Relaxed structures: Mo3Pt

Biaxial strain was applied to Mo3Pt in the (111) plane. Positive strain is tensile. The atoms and the rest of the lattice relaxed, so that the only stress is the imposed one.

Mo3Pt (Pm-3n), relaxed in PBE (Quantum ESPRESSO):
{"group": "Pm-3n", "cell": {"a": 5.009}, "sites": [["Mo", "6c", 0, 0.5, 0.25], ["Pt", "2a", 0, 0, 0]]}

Mo3Pt (Pm-3n), -1% biaxial strain in the (111) plane, relaxed in PBE (Quantum ESPRESSO):
{"group": "R-3c", "cell": {"a": 7.013, "c": 8.805}, "sites": [["Mo", "18e", 0, 0.247, 0.75], ["Pt", "6b", 0, 0, 0]]}

Mo3Pt (Pm-3n), +1% biaxial strain in the (111) plane, relaxed in PBE (Quantum ESPRESSO):
{"group": "R-3c", "cell": {"a": 7.155, "c": 8.556}, "sites": [["Mo", "18e", 0, 0.2529, 0.25], ["Pt", "6b", 0, 0, 0]]}

Mo3Pt (Pm-3n), +2% biaxial strain in the (111) plane, relaxed in PBE (Quantum ESPRESSO):
{"group": "R-3c", "cell": {"a": 7.226, "c": 8.443}, "sites": [["Mo", "18e", 0, 0.2556, 0.25], ["Pt", "6b", 0, 0, 0]]}

Mo3Pt (Pm-3n), +2% biaxial strain in the (111) plane, other dimensions held, relaxed in PBE (Quantum ESPRESSO):
{"group": "R-3c", "cell": {"a": 7.226, "c": 8.676}, "sites": [["Mo", "18e", 0, 0.2525, 0.25], ["Pt", "6b", 0, 0, 0]]}
